Relaxed structures: PbSe

Hydrostatic pressure was applied to PbSe. The atoms and the lattice relaxed at each pressure.

PbSe (Fm-3m), at 2 GPa, relaxed in PBEsol (VASP):
{"group": "Fm-3m", "cell": {"a": 6.034}, "sites": [["Pb", "4a", 0, 0, 0], ["Se", "4b", 0, 0, 0.5]]}

PbSe (Fm-3m), at 2 GPa, relaxed in SCAN (GPAW):
{"group": "Fm-3m", "cell": {"a": 6.081}, "sites": [["Pb", "4a", 0, 0, 0], ["Se", "4b", 0, 0, 0.5]]}

PbSe (Fm-3m), at 4 GPa, relaxed in PBEsol (VASP):
{"group": "Fm-3m", "cell": {"a": 5.969}, "sites": [["Pb", "4a", 0, 0, 0], ["Se", "4b", 0, 0, 0.5]]}

PbSe (Fm-3m), at 4 GPa, relaxed in SCAN (GPAW):
{"group": "Fm-3m", "cell": {"a": 6.019}, "sites": [["Pb", "4a", 0, 0, 0], ["Se", "4b", 0, 0, 0.5]]}

PbSe (Fm-3m), at 6 GPa, relaxed in PBEsol (VASP):
{"group": "Fm-3m", "cell": {"a": 5.916}, "sites": [["Pb", "4a", 0, 0, 0], ["Se", "4b", 0, 0, 0.5]]}

PbSe (Fm-3m), at 6 GPa, relaxed in SCAN (GPAW):
{"group": "Fm-3m", "cell": {"a": 5.963}, "sites": [["Pb", "4a", 0, 0, 0], ["Se", "4b", 0, 0, 0.5]]}

PbSe (Fm-3m), at 8 GPa, relaxed in PBEsol (VASP):
{"group": "Fm-3m", "cell": {"a": 5.869}, "sites": [["Pb", "4a", 0, 0, 0], ["Se", "4b", 0, 0, 0.5]]}

PbSe (Fm-3m), at 8 GPa, relaxed in PBE (Quantum ESPRESSO):
{"group": "Fm-3m", "cell": {"a": 5.948}, "sites": [["Pb", "4a", 0, 0, 0], ["Se", "4b", 0, 0, 0.5]]}

PbSe (Fm-3m), at 8 GPa, relaxed in SCAN (GPAW):
{"group": "Fm-3m", "cell": {"a": 5.914}, "sites": [["Pb", "4a", 0, 0, 0], ["Se", "4b", 0, 0, 0.5]]}
